Relaxed structures: RuNiCu2Al4

The amount of Pd in RuNiCu2Al4 was varied, by putting it in place of one Cu atom in cells of 32 and 16 atoms. In each cell the atoms and the lattice relaxed.

Pd substituting for Cu in RuNiCu2Al4 (Cmmm), 12.5% Pd, relaxed in PBE (VASP):
{"group": "Fmm2", "cell": {"a": 8.457, "b": 11.685, "c": 17.013}, "sites": [["Al", "8c", 0, 0.1197, 0.4995], ["Al", "8c", 0, 0.121, 0.996], ["Al", "8c", 0, 0.1292, 0.2502], ["Al", "8c", 0, 0.1308, 0.749], ["Al", "16e", 0.2463, 0.127, 0.6264], ["Al", "16e", 0.2493, 0.1233, 0.8764], ["Cu", "4a", 0, 0, 0.3696], ["Cu", "4a", 0, 0, 0.6291], ["Cu", "4a", 0, 0, 0.8675], ["Cu", "8c", 0, 0.2481, 0.1186], ["Cu", "8c", 0, 0.2484, 0.3779], ["Ni", "8b", 0.25, 0.25, 0.2534], ["Ni", "8d", 0.2498, 0, 0.0037], ["Pd", "4a", 0, 0, 0.1253], ["Ru", "8b", 0.25, 0.25, 0.0002], ["Ru", "8d", 0.2486, 0, 0.7504]]}

Pd substituting for Cu in RuNiCu2Al4 (Cmmm), 25% Pd, relaxed in PBE (VASP):
16
Lattice="-5.816 0 0 2.908 -4.2782 4.25 2.908 4.2782 4.25" pbc="T T T"
Al -1.419 -2.099 2.142
Al 1.419 -2.099 2.142
Ru -2.908 0.012 2.121
Ni 0 0.095 2.138
Cu 0 -2.271 4.25
Cu 2.908 -2.099 4.25
Al -1.414 -0.057 4.25
Al 1.414 -0.057 4.25
Cu 2.908 1.997 4.25
Pd 0 2.148 4.25
Al -1.527 4.259 4.25
Al 1.527 4.259 4.25
Al -1.419 -2.099 6.358
Al 1.419 -2.099 6.358
Ru 2.908 0.012 6.379
Ni 0 0.095 6.362
